Relaxed structures: BeHgZnS3

In BeHgZnS3, every Zn atom was replaced by Mg, Cu or Cd. Each began in the structure of BeHgZnS3, and the atoms and the lattice relaxed within its symmetry.

BeHgZnS3 (Imm2), relaxed in r2SCAN (VASP):
{"group": "Imm2", "cell": {"a": 3.741, "b": 3.752, "c": 16.77}, "sites": [["Be", "2a", 0, 0, 0.994], ["Hg", "2a", 0, 0, 0.6612], ["S", "2b", 0, 0.5, 0.2639], ["S", "2b", 0, 0.5, 0.5588], ["S", "2b", 0, 0.5, 0.9275], ["Zn", "2a", 0, 0, 0.3446]]}

BeHgZnS3 (Imm2), relaxed in PBEsol (VASP):
{"group": "Imm2", "cell": {"a": 3.721, "b": 3.731, "c": 16.61}, "sites": [["Be", "2a", 0, 0, 0.9942], ["Hg", "2a", 0, 0, 0.661], ["S", "2b", 0, 0.5, 0.2635], ["S", "2b", 0, 0.5, 0.5588], ["S", "2b", 0, 0.5, 0.9279], ["Zn", "2a", 0, 0, 0.3446]]}

BeHgMgS3 (Imm2), relaxed in PBEsol (VASP):
{"group": "Imm2", "cell": {"a": 3.775, "b": 3.805, "c": 16.949}, "sites": [["Be", "2a", 0, 0, 0.9976], ["Hg", "2a", 0, 0, 0.6577], ["Mg", "2a", 0, 0, 0.3437], ["S", "2b", 0, 0.5, 0.2566], ["S", "2b", 0, 0.5, 0.5602], ["S", "2b", 0, 0.5, 0.9341]]}

BeHgCuS3 (Imm2), relaxed in PBEsol (VASP):
{"group": "Imm2", "cell": {"a": 3.577, "b": 3.619, "c": 16.912}, "sites": [["Be", "2a", 0, 0, 0.9916], ["Cu", "2a", 0, 0, 0.3451], ["Hg", "2a", 0, 0, 0.6628], ["S", "2b", 0, 0.5, 0.2676], ["S", "2b", 0, 0.5, 0.5582], ["S", "2b", 0, 0.5, 0.9247]]}

BeHgCdS3 (Imm2), relaxed in PBEsol (VASP):
{"group": "Imm2", "cell": {"a": 3.809, "b": 3.822, "c": 17.277}, "sites": [["Be", "2a", 0, 0, 0.9996], ["Cd", "2a", 0, 0, 0.3443], ["Hg", "2a", 0, 0, 0.6557], ["S", "2b", 0, 0.5, 0.2516], ["S", "2b", 0, 0.5, 0.5601], ["S", "2b", 0, 0.5, 0.9388]]}

BeHgCdS3 (Imm2), held on the lattice of BeHgZnS3, relaxed in r2SCAN (VASP):
{"group": "Imm2", "cell": {"a": 3.742, "b": 3.752, "c": 16.767}, "sites": [["Be", "2a", 0, 0, 0.9996], ["Cd", "2a", 0, 0, 0.3449], ["Hg", "2a", 0, 0, 0.655], ["S", "2b", 0, 0.5, 0.2516], ["S", "2b", 0, 0.5, 0.5589], ["S", "2b", 0, 0.5, 0.9399]]}

BeHgCdS3 (Imm2), held on the lattice of BeHgZnS3, relaxed in PBEsol (VASP):
{"group": "Imm2", "cell": {"a": 3.722, "b": 3.731, "c": 16.607}, "sites": [["Be", "2a", 0, 0, 0.9996], ["Cd", "2a", 0, 0, 0.3451], ["Hg", "2a", 0, 0, 0.655], ["S", "2b", 0, 0.5, 0.2516], ["S", "2b", 0, 0.5, 0.5586], ["S", "2b", 0, 0.5, 0.9402]]}
